Relaxed structures: Cu3In

In Cu3In, every In atom was replaced by Ag, Sn or Ir. Each began in the structure of Cu3In, and the atoms and the lattice relaxed within its symmetry.

Cu3In (I4/mmm), relaxed in optB88-vdW (VASP):
{"group": "I4/mmm", "cell": {"a": 3.902, "c": 7.555}, "sites": [["Cu", "2a", 0, 0, 0], ["Cu", "4d", 0, 0.5, 0.25], ["In", "2b", 0, 0, 0.5]]}

Cu3In (I4/mmm), relaxed in r2SCAN+rVV10 (our DFT code):
{"group": "I4/mmm", "cell": {"a": 3.827, "c": 7.439}, "sites": [["Cu", "2a", 0, 0, 0], ["Cu", "4d", 0, 0.5, 0.25], ["In", "2b", 0, 0, 0.5]]}

Cu3In (I4/mmm), relaxed in TM (VASP):
{"group": "I4/mmm", "cell": {"a": 3.841, "c": 7.356}, "sites": [["Cu", "2a", 0, 0, 0], ["Cu", "4d", 0, 0.5, 0.25], ["In", "2b", 0, 0, 0.5]]}

Cu3Ag (I4/mmm), relaxed in optB88-vdW (VASP):
{"group": "I4/mmm", "cell": {"a": 3.77, "c": 7.551}, "sites": [["Ag", "2b", 0, 0, 0.5], ["Cu", "2a", 0, 0, 0], ["Cu", "4d", 0, 0.5, 0.25]]}

Cu3Ag (I4/mmm), relaxed in r2SCAN+rVV10 (our DFT code):
{"group": "I4/mmm", "cell": {"a": 3.709, "c": 7.415}, "sites": [["Ag", "2b", 0, 0, 0.5], ["Cu", "2a", 0, 0, 0], ["Cu", "4d", 0, 0.5, 0.25]]}

Cu3Ag (I4/mmm), relaxed in TM (VASP):
{"group": "I4/mmm", "cell": {"a": 3.703, "c": 7.411}, "sites": [["Ag", "2b", 0, 0, 0.5], ["Cu", "2a", 0, 0, 0], ["Cu", "4d", 0, 0.5, 0.25]]}

Cu3Ag (I4/mmm), relaxed in HSEsol (our DFT code):
{"group": "I4/mmm", "cell": {"a": 3.72, "c": 7.459}, "sites": [["Ag", "2b", 0, 0, 0.5], ["Cu", "2a", 0, 0, 0], ["Cu", "4d", 0, 0.5, 0.25]]}

Cu3Sn (I4/mmm), relaxed in optB88-vdW (VASP):
{"group": "I4/mmm", "cell": {"a": 3.917, "c": 7.627}, "sites": [["Cu", "2a", 0, 0, 0], ["Cu", "4d", 0, 0.5, 0.25], ["Sn", "2b", 0, 0, 0.5]]}

Cu3Sn (I4/mmm), relaxed in r2SCAN+rVV10 (our DFT code):
{"group": "I4/mmm", "cell": {"a": 3.838, "c": 7.491}, "sites": [["Cu", "2a", 0, 0, 0], ["Cu", "4d", 0, 0.5, 0.25], ["Sn", "2b", 0, 0, 0.5]]}

Cu3Sn (I4/mmm), relaxed in TM (VASP):
{"group": "I4/mmm", "cell": {"a": 3.834, "c": 7.436}, "sites": [["Cu", "2a", 0, 0, 0], ["Cu", "4d", 0, 0.5, 0.25], ["Sn", "2b", 0, 0, 0.5]]}

Cu3Sn (I4/mmm), relaxed in HSEsol (our DFT code):
{"group": "I4/mmm", "cell": {"a": 3.883, "c": 7.362}, "sites": [["Cu", "2a", 0, 0, 0], ["Cu", "4d", 0, 0.5, 0.25], ["Sn", "2b", 0, 0, 0.5]]}

Cu3Ir (I4/mmm), relaxed in optB88-vdW (VASP):
{"group": "I4/mmm", "cell": {"a": 3.732, "c": 7.317}, "sites": [["Cu", "2a", 0, 0, 0], ["Cu", "4d", 0, 0.5, 0.25], ["Ir", "2b", 0, 0, 0.5]]}

Cu3Ir (I4/mmm), relaxed in r2SCAN+rVV10 (our DFT code):
{"group": "I4/mmm", "cell": {"a": 3.669, "c": 7.212}, "sites": [["Cu", "2a", 0, 0, 0], ["Cu", "4d", 0, 0.5, 0.25], ["Ir", "2b", 0, 0, 0.5]]}

Cu3Ir (I4/mmm), relaxed in TM (VASP):
{"group": "I4/mmm", "cell": {"a": 3.671, "c": 7.183}, "sites": [["Cu", "2a", 0, 0, 0], ["Cu", "4d", 0, 0.5, 0.25], ["Ir", "2b", 0, 0, 0.5]]}

Cu3Ir (I4/mmm), relaxed in HSE06 (our DFT code):
{"group": "I4/mmm", "cell": {"a": 3.689, "c": 7.352}, "sites": [["Cu", "2a", 0, 0, 0], ["Cu", "4d", 0, 0.5, 0.25], ["Ir", "2b", 0, 0, 0.5]]}

Cu3Ir (I4/mmm), relaxed in HSEsol (our DFT code):
{"group": "I4/mmm", "cell": {"a": 3.649, "c": 7.273}, "sites": [["Cu", "2a", 0, 0, 0], ["Cu", "4d", 0, 0.5, 0.25], ["Ir", "2b", 0, 0, 0.5]]}

Cu3Ag (I4/mmm), held on the lattice of Cu3In, relaxed in r2SCAN (our DFT code):
{"group": "I4/mmm", "cell": {"a": 3.85, "c": 7.456}, "sites": [["Ag", "2b", 0, 0, 0.5], ["Cu", "2a", 0, 0, 0], ["Cu", "4d", 0, 0.5, 0.25]]}

Cu3Ag (I4/mmm), held on the lattice of Cu3In, relaxed in PBEsol (our DFT code):
{"group": "I4/mmm", "cell": {"a": 3.821, "c": 7.454}, "sites": [["Ag", "2b", 0, 0, 0.5], ["Cu", "2a", 0, 0, 0], ["Cu", "4d", 0, 0.5, 0.25]]}

Cu3Ag (I4/mmm), held on the lattice of Cu3In, relaxed in optB88-vdW (VASP):
{"group": "I4/mmm", "cell": {"a": 3.902, "c": 7.555}, "sites": [["Ag", "2b", 0, 0, 0.5], ["Cu", "2a", 0, 0, 0], ["Cu", "4d", 0, 0.5, 0.25]]}

Cu3Ag (I4/mmm), held on the lattice of Cu3In, relaxed in r2SCAN+rVV10 (our DFT code):
{"group": "I4/mmm", "cell": {"a": 3.827, "c": 7.44}, "sites": [["Ag", "2b", 0, 0, 0.5], ["Cu", "2a", 0, 0, 0], ["Cu", "4d", 0, 0.5, 0.25]]}

Cu3Ag (I4/mmm), held on the lattice of Cu3In, relaxed in TM (VASP):
{"group": "I4/mmm", "cell": {"a": 3.834, "c": 7.373}, "sites": [["Ag", "2b", 0, 0, 0.5], ["Cu", "2a", 0, 0, 0], ["Cu", "4d", 0, 0.5, 0.25]]}

Cu3Ag (I4/mmm), held on the lattice of Cu3In, relaxed in HSE06 (our DFT code):
{"group": "I4/mmm", "cell": {"a": 3.88, "c": 7.602}, "sites": [["Ag", "2b", 0, 0, 0.5], ["Cu", "2a", 0, 0, 0], ["Cu", "4d", 0, 0.5, 0.25]]}

Cu3Ag (I4/mmm), held on the lattice of Cu3In, relaxed in HSEsol (our DFT code):
{"group": "I4/mmm", "cell": {"a": 3.827, "c": 7.493}, "sites": [["Ag", "2b", 0, 0, 0.5], ["Cu", "2a", 0, 0, 0], ["Cu", "4d", 0, 0.5, 0.25]]}
